Computed properties of AgBF4 (Cmcm)

This crystal was built from NaBF4 (Cmcm) by replacing Na by Ag.

We optimised the atoms and lattice with plane-wave PBE in Quantum ESPRESSO, keeping the symmetry. We then ran G0W0@PBE (VASP) and LAK (VASP) on the result. For comparison we relaxed it with the machine-learned potential PET-MAD-S 1.6.

Computing times, on virtual CPUs of a shared server
Method | k-points | One run
PBE (Quantum ESPRESSO) | 5×5×4 | 2.4 min on 2 CPUs
LAK (VASP) | 5×5×4 | not given
PBE0@PBE (GPAW) | 3×3×2 | not given
G0W0@PBE (VASP) | 2×2×2 | not given
PET-MAD-S 1.6 | n/a | under 1 s on 1 CPU
One run is the wall time to compute the 12-atom cell from scratch, at fixed geometry with those k-points, plus any analysis of its bands, orbitals and charges, which differs between methods.

The G0W0@PBE gap is rough, as its k-mesh is coarse.

data_AgBF4
_symmetry_space_group_name_H-M 'Cmcm'
_symmetry_Int_Tables_number 63
_cell_length_a 7.218
_cell_length_b 6.596
_cell_length_c 7.375
_cell_angle_alpha 90
_cell_angle_beta 90
_cell_angle_gamma 90
loop_
_atom_site_label
_atom_site_fract_x
_atom_site_fract_y
_atom_site_fract_z
B1 0 0.1712 0.75
F1 0 0.7024 0.0946
F2 0.1591 0.045 0.75
Ag1 0 0.3271 0.25

Ag has 8 F at 2.55 to 2.73 Å; B has 4 F at 1.42 Å.

Property | Method and value
Band gap (eV) | PBE gives 3.13, G0W0@PBE gives 7.06, LAK gives 3.39
Formation energy (eV/atom) | PBE gives −2.289, PET-MAD-S 1.6 gives −2.521
Volume per atom (Å³) | PBE gives 14.63, PET-MAD-S 1.6 gives 13.34
Mean static permittivity | PBE gives 6.1
Bulk modulus (GPa) | PBE gives 25
Harmonic-mean electron mass (m_e) | PBE gives 0.662, LAK gives 0.637
Mean electronic permittivity | PBE gives 2.10

In PBE the gap is indirect; the valence edge is mainly Ag d; the conduction edge is mainly Ag s.

At 0 K, PBE finds no imaginary vibration at the zone centre, though PET-MAD-S 1.6 finds a vibration that is very soft or unstable.